Zn8S5Te3 (P3m1)

The starting structure is that of ZnS (P6_3mc), with 3/8 of the S replaced by Te in one ordered arrangement.

How was it computed?
Our DFT code relaxed the cell in r2SCAN, with our DFT code's soft PAW datasets, plane waves to 500 eV, Gaussian smearing of 0.02 eV. That geometry also served for the hybrid HSE06 (VASP).

Computing times, on virtual CPUs of a shared AMD EPYC server
Method | k-points | One run
r2SCAN (our DFT code) | 8×8×1 | 75 s on 1 CPU
r2SCAN+D3(BJ) (our DFT code) | 8×8×1 | 42 s on 1 CPU
M06-HF (VASP) | 4×4×1 | not given
HSE06 (VASP) | 4×4×1 | not given
One run is the wall time to compute the 16-atom cell from scratch, at fixed geometry with those k-points, plus any analysis of its bands, orbitals and charges, which differs between methods.

Spin-orbit coupling is left out of the properties listed below, though the crystal holds Te. The formation energy's elemental references include the S8 molecule. For the thermal conductivity, force constants were fitted to randomly displaced supercells, with k-meshes of their own, for the phonons' Boltzmann equation with three-phonon, four-phonon and isotope scattering. The crystal is perfect, ordered and at its 0 K volume, and conduction and scattering by electrons are left out. With r2SCAN or PBEsol, half of about 90 measured crystals came within a fifth and nine in ten within a factor of 2, not counting the softest and most anharmonic, for which no value is given. A random alloy can conduct several times less than an ordered one, and tens of times less if its masses differ widely. A learned potential lacks long-range dipole forces, and is typically 10 to 25% from DFT.

Where are the atoms?
The crystal is trigonal, P3m1 (No. 156), with a = 4.007 Å, c = 26.258 Å. Its sites are S 1b (1/3, 2/3, 0.3631), 1c (2/3, 1/3, 0.4786), 1b (1/3, 2/3, 0.5941), 1c (2/3, 1/3, 0.7095), 1b (1/3, 2/3, 0.8250); Zn 1b (1/3, 2/3, 0.9930), 1c (2/3, 1/3, 0.1336), 1b (1/3, 2/3, 0.2746), 1c (2/3, 1/3, 0.3893), 1b (1/3, 2/3, 0.5048), 1c (2/3, 1/3, 0.6203), 1b (1/3, 2/3, 0.7357), 1c (2/3, 1/3, 0.8510); Te 1b (1/3, 2/3, 0.0925), 1c (2/3, 1/3, 0.2330), 1c (2/3, 1/3, 0.9518).

What is known of its stability?
At 0 K, r2SCAN finds no imaginary vibration at the zone centre.

What does the calculation predict?
Property | r2SCAN | HSE06
Band gap (eV) | 0.70 | 1.19
Formation energy (eV/atom) | −0.758 | n/a
Volume per atom (Å³) | 22.81 | n/a
Mean lattice thermal conductivity at 300 K (W/(m K)) | 8.12 | n/a

In r2SCAN the gap is direct; the valence edge is mainly Te p; the conduction edge is mainly Zn s and S s. M06-HF typically makes a semiconductor's gap 4.5 eV too wide. The hybrid M06-HF in the program VASP disagrees on the band gap, giving 6.34 eV. LDA in the program Quantum ESPRESSO disagrees on the band gap, giving 0.04 eV.